Relaxed structures: MoWSi4

Films of MoWSi4 with (100) faces were cut to different thicknesses. Each has the bulk's composition, and bare surfaces. The in-plane lattice was held at the bulk's, and all atoms relaxed.

The (100) surface of MoWSi4 (P4/nmm), 4.8 Å film, relaxed in PBE (GPAW):
18
Lattice="3.2267 0 0 0 15.7483 0 0 0 16.2227" pbc="T T F"
Si 0 5.298 6.547
Mo 0 -0.002 6.628
Si 0 2.547 6.581
Si 0 10.452 6.551
Si 0 13.199 6.587
W 0 7.876 6.675
Si 1.613 1.294 8.111
W 1.613 3.939 8.111
Si 1.613 6.525 8.111
Si 1.613 9.231 8.111
Mo 1.613 11.808 8.111
Si 1.613 14.448 8.111
W 0 7.876 9.547
Mo 0 -0.002 9.595
Si 0 2.547 9.642
Si 0 13.199 9.636
Si 0 5.298 9.675
Si 0 10.452 9.672

The (100) surface of MoWSi4 (P4/nmm), 6.4 Å film, relaxed in PBE (GPAW):
24
Lattice="3.2267 0 0 0 15.7483 0 0 0 17.8341" pbc="T T F"
Si 0 2.535 6.542
Si 0 5.344 6.527
Si 0 10.415 6.56
Si 0 13.204 6.578
Mo 0 15.744 6.638
W 0 7.88 6.666
Si 1.613 1.303 8.078
W 1.613 3.939 8.095
Si 1.613 6.545 8.099
Si 1.613 9.209 8.117
Mo 1.613 11.809 8.102
Si 1.613 14.441 8.098
Mo 0 0.002 9.733
Si 0 2.602 9.717
Si 0 5.267 9.735
W 0 7.872 9.739
Si 0 13.118 9.736
Si 0 10.508 9.756
W 1.613 3.932 11.168
Mo 1.613 11.815 11.196
Si 1.613 1.396 11.274
Si 1.613 6.467 11.307
Si 1.613 9.277 11.292
Si 1.613 14.355 11.256

The (100) surface of MoWSi4 (P4/nmm), 8.1 Å film, relaxed in PBE (GPAW):
30
Lattice="3.2267 0 0 0 15.7483 0 0 0 19.4454" pbc="T T F"
Si 0 5.309 6.533
Si 0 10.442 6.549
Mo 0 -0.001 6.632
Si 0 2.565 6.55
Si 0 13.181 6.569
W 0 7.875 6.652
Si 1.613 1.296 8.072
W 1.613 3.938 8.142
Si 1.613 6.554 8.077
Si 1.613 9.199 8.087
Mo 1.613 11.81 8.131
Si 1.613 14.447 8.082
Si 0 2.596 9.723
Si 0 5.261 9.723
W 0 7.876 9.723
Si 0 10.504 9.723
Si 0 13.134 9.723
Mo 0 15.746 9.723
W 1.613 3.938 11.304
Mo 1.613 11.81 11.315
Si 1.613 1.296 11.374
Si 1.613 6.554 11.368
Si 1.613 9.199 11.358
Si 1.613 14.447 11.363
Mo 0 -0.001 12.814
W 0 7.875 12.793
Si 0 2.565 12.895
Si 0 5.309 12.913
Si 0 10.442 12.896
Si 0 13.181 12.877

The (100) surface of MoWSi4 (P4/nmm), 9.7 Å film, relaxed in PBE (GPAW):
36
Lattice="3.2267 0 0 0 15.7483 0 0 0 21.0568" pbc="T T F"
Si 0 2.558 6.538
Si 0 5.319 6.529
Mo 0 0 6.639
Si 0 10.423 6.551
Si 0 13.199 6.563
W 0 7.874 6.653
Si 1.613 1.301 8.072
W 1.613 3.94 8.128
Si 1.613 6.553 8.085
Si 1.613 9.197 8.1
Mo 1.613 11.808 8.121
Si 1.613 14.447 8.089
Si 0 2.607 9.702
Si 0 5.255 9.706
Si 0 10.508 9.714
Si 0 13.127 9.71
Mo 0 15.746 9.749
W 0 7.876 9.753
Si 1.613 1.304 11.343
W 1.613 3.935 11.304
Mo 1.613 11.813 11.308
Si 1.613 14.432 11.347
Si 1.613 6.556 11.351
Si 1.613 9.205 11.355
Mo 0 0.003 12.936
W 0 7.871 12.928
Si 0 2.615 12.957
Si 0 5.258 12.972
Si 0 10.51 12.984
Si 0 13.113 12.968
W 1.613 3.937 14.404
Mo 1.613 11.811 14.417
Si 1.613 1.388 14.505
Si 1.613 6.492 14.528
Si 1.613 9.253 14.519
Si 1.613 14.36 14.494
